Relaxed structures: Sc4Ge2O

Films of Sc4Ge2O with (100) faces were cut to different thicknesses. Each has the bulk's composition, and bare surfaces. Indices refer to the conventional cell of the ordered crystal (I4/mmm). The in-plane lattice was held at the bulk's, and all atoms relaxed.

Sc4Ge2O (I4/mmm), relaxed in r2SCAN+rVV10:
{"group": "I4/mmm", "cell": {"a": 4.14, "c": 14.662}, "sites": [["Ge", "4e", 0, 0, 0.361], ["O", "2a", 0, 0, 0], ["Sc", "4c", 0, 0.5, 0], ["Sc", "4e", 0, 0, 0.1727]]}

The (100) surface of Sc4Ge2O (I4/mmm), 4.1 Å film, relaxed in r2SCAN:
14
Lattice="14.7132 0 0 0 4.1494 0 0 0 15.0626" pbc="T T F"
Sc 0 0 6.343
Sc 7.357 0 6.396
O 7.357 2.075 6.423
Ge 1.968 2.075 6.678
Sc 4.868 2.075 6.731
Sc 9.845 2.075 6.731
Ge 12.745 2.075 6.678
Sc 2.488 0 8.331
Sc 12.225 0 8.331
Ge 5.388 0 8.384
Ge 9.325 0 8.384
O 0 0 8.639
Sc 0 2.075 8.667
Sc 7.357 2.075 8.72

The (100) surface of Sc4Ge2O (I4/mmm), 4.1 Å film, relaxed in PBEsol:
14
Lattice="14.499 0 0 0 4.1259 0 0 0 15.0626" pbc="T T F"
Sc 0 0 6.228
O 7.249 2.063 6.471
Sc 7.249 0 6.572
Ge 1.957 2.063 6.582
Ge 12.542 2.063 6.582
Sc 4.837 2.063 6.84
Sc 9.662 2.063 6.84
Sc 2.413 0 8.222
Sc 12.086 0 8.222
Ge 5.292 0 8.481
Ge 9.207 0 8.481
Sc 0 2.063 8.491
O 0 0 8.592
Sc 7.249 2.063 8.835

The (100) surface of Sc4Ge2O (I4/mmm), 4.1 Å film, relaxed in r2SCAN+rVV10:
14
Lattice="14.6725 0 0 0 4.1386 0 0 0 15.0626" pbc="T T F"
Sc 0 0 6.364
Sc 7.336 0 6.362
O 7.336 2.069 6.419
Ge 1.962 2.069 6.697
Sc 4.844 2.069 6.712
Sc 9.828 2.069 6.712
Ge 12.711 2.069 6.697
Sc 2.492 0 8.351
Ge 5.375 0 8.366
Ge 9.298 0 8.366
Sc 12.181 0 8.351
O 0 0 8.643
Sc 0 2.069 8.7
Sc 7.336 2.069 8.699

The (100) surface of Sc4Ge2O (I4/mmm), 6.2 Å film, relaxed in r2SCAN:
21
Lattice="14.7132 0 0 0 4.1494 0 0 0 17.1252" pbc="T T F"
Sc 0 0 6.301
Sc 7.357 0 6.314
O 7.357 2.075 6.438
Ge 1.998 2.075 6.566
Ge 12.715 2.075 6.566
Sc 4.706 2.075 6.777
Sc 10.007 2.075 6.777
O 0 0 8.563
Sc 2.376 0 8.563
Ge 5.363 0 8.563
Ge 9.35 0 8.563
Sc 12.337 0 8.563
Sc 0 2.075 8.563
Sc 7.357 2.075 8.563
Sc 4.706 2.075 10.348
Sc 10.007 2.075 10.348
Ge 1.998 2.075 10.559
Ge 12.715 2.075 10.559
O 7.357 2.075 10.687
Sc 0 0 10.824
Sc 7.357 0 10.811

The (100) surface of Sc4Ge2O (I4/mmm), 6.2 Å film, relaxed in PBEsol:
21
Lattice="14.499 0 0 0 4.1259 0 0 0 17.1252" pbc="T T F"
Sc 0 0 6.333
Sc 7.249 0 6.444
O 7.249 2.063 6.366
Ge 1.974 2.063 6.573
Ge 12.525 2.063 6.573
Sc 4.644 2.063 6.846
Sc 9.855 2.063 6.846
O 0 0 8.563
Sc 2.358 0 8.563
Ge 5.311 0 8.563
Ge 9.188 0 8.563
Sc 12.141 0 8.563
Sc 0 2.063 8.563
Sc 7.249 2.063 8.563
Sc 4.644 2.063 10.279
Sc 9.855 2.063 10.279
Ge 1.974 2.063 10.552
Ge 12.525 2.063 10.552
Sc 7.249 0 10.681
Sc 0 0 10.792
O 7.249 2.063 10.759

The (100) surface of Sc4Ge2O (I4/mmm), 6.2 Å film, relaxed in r2SCAN+rVV10:
21
Lattice="14.6725 0 0 0 4.1386 0 0 0 17.1252" pbc="T T F"
Sc 0 0 6.302
Sc 7.336 0 6.291
O 7.336 2.069 6.435
Ge 2 2.069 6.574
Ge 12.673 2.069 6.574
Sc 4.713 2.069 6.757
Sc 9.959 2.069 6.757
O 0 0 8.563
Sc 2.374 0 8.563
Ge 5.351 0 8.563
Ge 9.322 0 8.563
Sc 12.298 0 8.563
Sc 0 2.069 8.563
Sc 7.336 2.069 8.563
Sc 4.713 2.069 10.368
Sc 9.959 2.069 10.368
Ge 2 2.069 10.551
Ge 12.673 2.069 10.551
O 7.336 2.069 10.69
Sc 0 0 10.823
Sc 7.336 0 10.834

The (100) surface of Sc4Ge2O (I4/mmm), 8.3 Å film, relaxed in r2SCAN:
28
Lattice="14.7132 0 0 0 4.1494 0 0 0 19.1877" pbc="T T F"
Sc 0 0 6.35
Sc 7.357 0 6.267
O 7.357 2.075 6.346
Ge 2.017 2.075 6.665
Ge 12.696 2.075 6.665
Sc 4.733 2.075 6.761
Sc 9.98 2.075 6.761
Ge 5.347 0 8.501
Ge 9.366 0 8.501
Sc 0 2.075 8.5
Sc 7.357 2.075 8.499
O 0 0 8.567
Sc 2.453 0 8.602
Sc 12.26 0 8.602
Sc 4.903 2.075 10.586
O 7.357 2.075 10.621
Sc 9.81 2.075 10.586
Sc 0 0 10.689
Sc 7.357 0 10.688
Ge 2.01 2.075 10.687
Ge 12.704 2.075 10.687
Sc 2.623 0 12.426
Sc 12.09 0 12.426
Ge 5.34 0 12.523
Ge 9.373 0 12.523
O 0 0 12.841
Sc 7.357 2.075 12.838
Sc 0 2.075 12.921

The (100) surface of Sc4Ge2O (I4/mmm), 8.3 Å film, relaxed in PBEsol:
28
Lattice="14.499 0 0 0 4.1259 0 0 0 19.1877" pbc="T T F"
Sc 0 0 6.338
Sc 7.249 0 6.402
O 7.249 2.063 6.376
Ge 2.014 2.063 6.645
Ge 12.485 2.063 6.645
Sc 4.705 2.063 6.841
Sc 9.794 2.063 6.841
O 0 0 8.506
Sc 0 2.063 8.463
Sc 2.42 0 8.576
Ge 5.281 0 8.552
Ge 9.218 0 8.552
Sc 12.079 0 8.576
Sc 7.249 2.063 8.575
Sc 0 0 10.613
Ge 1.969 2.063 10.635
Sc 4.83 2.063 10.612
Sc 9.669 2.063 10.612
Ge 12.53 2.063 10.635
Sc 7.249 0 10.725
O 7.249 2.063 10.681
Sc 2.545 0 12.347
Sc 11.954 0 12.347
Ge 5.236 0 12.542
Ge 9.263 0 12.542
O 0 0 12.811
Sc 0 2.063 12.786
Sc 7.249 2.063 12.849

The (100) surface of Sc4Ge2O (I4/mmm), 8.3 Å film, relaxed in r2SCAN+rVV10:
28
Lattice="14.6725 0 0 0 4.1386 0 0 0 19.1877" pbc="T T F"
Sc 7.336 0 6.255
Sc 0 0 6.351
O 7.336 2.069 6.352
Ge 2.011 2.069 6.671
Ge 12.661 2.069 6.671
Sc 4.722 2.069 6.761
Sc 9.951 2.069 6.761
Ge 5.331 0 8.505
Ge 9.341 0 8.505
Sc 0 2.069 8.504
Sc 7.336 2.069 8.498
O 0 0 8.57
Sc 2.446 0 8.608
Sc 12.226 0 8.608
Sc 4.89 2.069 10.579
O 7.336 2.069 10.618
Sc 9.783 2.069 10.579
Sc 0 0 10.69
Sc 7.336 0 10.684
Ge 2.005 2.069 10.683
Ge 12.667 2.069 10.683
Sc 2.614 0 12.427
Sc 12.058 0 12.427
Ge 5.325 0 12.516
Ge 9.348 0 12.516
O 0 0 12.835
Sc 7.336 2.069 12.837
Sc 0 2.069 12.933

The (100) surface of Sc4Ge2O (I4/mmm), 10.3 Å film, relaxed in r2SCAN:
35
Lattice="14.7132 0 0 0 4.1494 0 0 0 21.2503" pbc="T T F"
Sc 0 0 6.288
Sc 7.357 0 6.324
O 7.357 2.075 6.362
Ge 2.018 2.075 6.596
Ge 12.695 2.075 6.596
Sc 4.711 2.075 6.805
Sc 10.002 2.075 6.805
Sc 0 2.075 8.432
O 0 0 8.504
Sc 7.357 2.075 8.519
Sc 2.478 0 8.607
Ge 5.337 0 8.564
Ge 9.376 0 8.564
Sc 12.235 0 8.607
Sc 0 0 10.625
Sc 7.357 0 10.625
Ge 2.031 2.075 10.625
Sc 4.869 2.075 10.625
O 7.357 2.075 10.625
Sc 9.844 2.075 10.625
Ge 12.682 2.075 10.625
Sc 2.478 0 12.644
Sc 12.235 0 12.644
O 0 0 12.747
Ge 5.337 0 12.686
Ge 9.376 0 12.686
Sc 7.357 2.075 12.731
Sc 0 2.075 12.819
Sc 4.711 2.075 14.446
Sc 10.002 2.075 14.446
Ge 2.018 2.075 14.654
Ge 12.695 2.075 14.654
Sc 7.357 0 14.927
O 7.357 2.075 14.888
Sc 0 0 14.962

The (100) surface of Sc4Ge2O (I4/mmm), 10.3 Å film, relaxed in PBEsol:
35
Lattice="14.499 0 0 0 4.1259 0 0 0 21.2503" pbc="T T F"
Sc 0 0 6.339
Sc 7.249 0 6.392
O 7.249 2.063 6.357
Ge 2.002 2.063 6.624
Ge 12.497 2.063 6.624
Sc 4.664 2.063 6.856
Sc 9.835 2.063 6.856
O 0 0 8.502
Sc 0 2.063 8.476
Sc 7.249 2.063 8.536
Sc 2.44 0 8.624
Ge 5.27 0 8.581
Ge 9.229 0 8.581
Sc 12.059 0 8.624
Sc 0 0 10.625
Sc 7.249 0 10.625
Ge 2.01 2.063 10.625
Sc 4.822 2.063 10.625
O 7.249 2.063 10.625
Sc 9.677 2.063 10.625
Ge 12.489 2.063 10.625
Sc 2.44 0 12.626
Sc 12.059 0 12.626
O 0 0 12.748
Ge 5.27 0 12.669
Ge 9.229 0 12.669
Sc 7.249 2.063 12.714
Sc 0 2.063 12.775
Sc 4.664 2.063 14.394
Sc 9.835 2.063 14.394
Ge 2.002 2.063 14.626
Ge 12.497 2.063 14.626
Sc 0 0 14.911
Sc 7.249 0 14.859
O 7.249 2.063 14.893

The (100) surface of Sc4Ge2O (I4/mmm), 10.3 Å film, relaxed in r2SCAN+rVV10:
35
Lattice="14.6725 0 0 0 4.1386 0 0 0 21.2503" pbc="T T F"
Sc 0 0 6.293
Sc 7.336 0 6.322
O 7.336 2.069 6.37
Ge 2.015 2.069 6.607
Ge 12.657 2.069 6.607
Sc 4.704 2.069 6.805
Sc 9.968 2.069 6.805
Sc 0 2.069 8.438
O 0 0 8.508
Sc 7.336 2.069 8.523
Sc 2.473 0 8.615
Ge 5.323 0 8.57
Ge 9.349 0 8.57
Sc 12.2 0 8.615
Sc 0 0 10.625
Sc 7.336 0 10.625
Ge 2.027 2.069 10.625
Sc 4.858 2.069 10.625
O 7.336 2.069 10.625
Sc 9.815 2.069 10.625
Ge 12.645 2.069 10.625
Sc 2.473 0 12.635
Sc 12.2 0 12.635
O 0 0 12.743
Ge 5.323 0 12.681
Ge 9.349 0 12.681
Sc 7.336 2.069 12.728
Sc 0 2.069 12.812
Sc 4.704 2.069 14.445
Sc 9.968 2.069 14.445
Ge 2.015 2.069 14.643
Ge 12.657 2.069 14.643
Sc 7.336 0 14.929
O 7.336 2.069 14.88
Sc 0 0 14.957
